Orthorhombic LaBiN2Br2 from first principles

This crystal was built from LaNbN2Br2 (Pmm2; itself made from HfNBr by substitution) by replacing Nb by Bi.

PBE+D3(BJ): plane-wave DFT (VASP), gave the structure

Computing times, on virtual CPUs of a shared server
Method | k-points | One run
PBE+D3(BJ) (VASP) | 10×9×4 | 2.8 min on 2 CPUs
SCAN (VASP) | 10×9×4 | 5 min on 4 CPUs
One run is the wall time to compute the 6-atom cell from scratch, at fixed geometry with those k-points, plus any analysis of its bands, orbitals and charges, which differs between methods.

A machine-learned potential finds that this structure, once disturbed, distorts and gains at least 86 meV per atom. The density of states is a broadened average over interpolated bands, and can be 20% or more from the value at the Fermi level itself. The orbitals' densities at the program's own Fermi level add up to more than the PBE+D3(BJ) density of states. Two such values in three are over 10% too low, and some by half. The formation energy's elemental references include the Br2 molecule.

The crystal is orthorhombic (Pmm2). Its primitive cell in POSCAR format:
LaBiN2Br2
1.0
3.9512 0 0
0 4.3083 0
0 0 9.0404
N Br Bi La
2 2 1 1
Direct
0.5 0.5 0.0225
0 0 0.9456
0.5 0.5 0.6427
0 0 0.3767
0 0.5 0.8807
0.5 0 0.1319

Property | PBE+D3(BJ)
Formation energy (eV/atom) | −0.516
Volume per atom (Å³) | 25.65
Density of states at E_F (states/eV per atom) | 0.42

It has no band gap in PBE+D3(BJ).